CdCo2Al2O7 (C2/c)

The starting structure is that of CaAl4O7 (C2/c), with the Al on one of its sites replaced by Co, and Ca replaced by Cd.

VASP relaxed the atoms and the lattice in PBE+U, with PBE PAW potentials (O, Al, Co, Cd), a 520 eV cutoff, Gaussian smearing of 0.05 eV, U = 3.32 eV on Co d and 3×3×5 k-points along the computed cell's own vectors. r2SCAN was run once at that geometry, with no U, from the same starting spins. The spins are collinear and spin–orbit coupling is left out, so no moment has an orbital part. An atom's moment is the part within a sphere round it, so the atoms' moments needn't add up to the cell's. In a test, such moments on V to Ni lay typically 0.2 to 0.4 μB from measured ordered moments. In a test, a search of spin orders like the one below ended with antiparallel spins for three in four known antiferromagnets, and with parallel ones for seven in eight ferromagnets.

Computing times, on virtual CPUs of a shared server
Method | k-points | Work | Runs | Total CPU time
PBE+U (VASP) | 3×3×5 | 1 cell of 24 atoms, relaxed | 17 | 12 h
r2SCAN (VASP) | 3×3×5 | 1 cell of 24 atoms, fixed geometry | 1 | 1.9 h
A total includes any relaxation, mostly from another method's geometry, and further runs for band edges, spin states, other properties or references, whose cells and meshes can differ.

The PBE+U formation energy is against the pure elements, each relaxed by the same method but with no U on Co. It includes the fitted corrections of Wang et al. (2021) that the Materials Project uses: −0.687 eV for each O and −1.638 eV for each Co. In a test on known compounds, such values lay typically 0.05 eV per atom from measured enthalpies, and over 0.18 in one case of ten. It doesn't show whether the crystal is stable against other compounds.

The crystal is monoclinic (C2/c). Its 24-atom cell in JSON:
{"lattice_angstrom": [[6.5637, -4.6264, -0.0512], [6.5637, 4.6264, -0.0512], [-1.6205, 0.0, 5.1687]], "species": ["O", "O", "O", "O", "O", "O", "O", "O", "O", "O", "O", "O", "O", "O", "Al", "Al", "Al", "Al", "Co", "Co", "Co", "Co", "Cd", "Cd"], "fractional": [[0.6326, 0.7569, 0.0491], [0.2431, 0.3674, 0.4509], [0.3674, 0.2431, 0.9509], [0.7569, 0.6326, 0.5491], [0.3542, 0.8726, 0.6461], [0.1274, 0.6458, 0.8539], [0.6458, 0.1274, 0.3539], [0.8726, 0.3542, 0.1461], [0.1761, 0.0568, 0.102], [0.9432, 0.8239, 0.398], [0.4549, 0.5451, 0.25], [0.5451, 0.4549, 0.75], [0.0568, 0.1761, 0.602], [0.8239, 0.9432, 0.898], [0.2452, 0.0801, 0.8306], [0.9199, 0.7548, 0.6694], [0.7548, 0.9199, 0.1694], [0.0801, 0.2452, 0.3306], [0.5479, 0.678, 0.6778], [0.322, 0.4521, 0.8222], [0.4521, 0.322, 0.3222], [0.678, 0.5479, 0.1778], [0.8102, 0.1898, 0.75], [0.1898, 0.8102, 0.25]]}

Spin moments in μB, in the same order of atoms:
PBE+U: −0.04 0.04 −0.04 0.04 0.21 −0.21 0.21 −0.21 −0.01 0.01 0.00 0.00 0.01 −0.01 0.00 0.00 0.00 0.00 3.02 −3.02 3.02 −3.02 0.00 0.00
r2SCAN: −0.04 0.04 −0.04 0.04 0.23 −0.23 0.23 −0.23 −0.01 0.01 0.00 0.00 0.01 −0.01 0.00 0.00 0.00 0.00 2.97 −2.97 2.97 −2.97 0.00 0.00

Property | Method and value
Net spin moment of the 24-atom cell | PBE+U gives 0.00 μB, r2SCAN gives 0.00 μB
Formation energy | PBE+U gives −2.155 eV/atom
Volume | PBE+U gives 13.05 Å³ per atom

In PBE+U the state given has antiparallel spins that cancel, and a gap at the computed k-points. Its spins started with sizes of 4 μB on Co. The crystal was first relaxed from a start with parallel spins, and two other patterns of signs were then tried at that geometry. The lower lay 78 meV per atom of Co below the first state, so it was relaxed in its turn and is the one given. The first had parallel spins, with a net moment of 16.00 μB for this cell. An order that wasn't tried may lie lower. The same was done from low starting moments on Co, which ended 44 meV per atom higher, with up to 1.8 μB on Co. The relaxation kept the symmetry of the atoms and their starting spins. Any distortions of under 0.02 Å were then averaged out.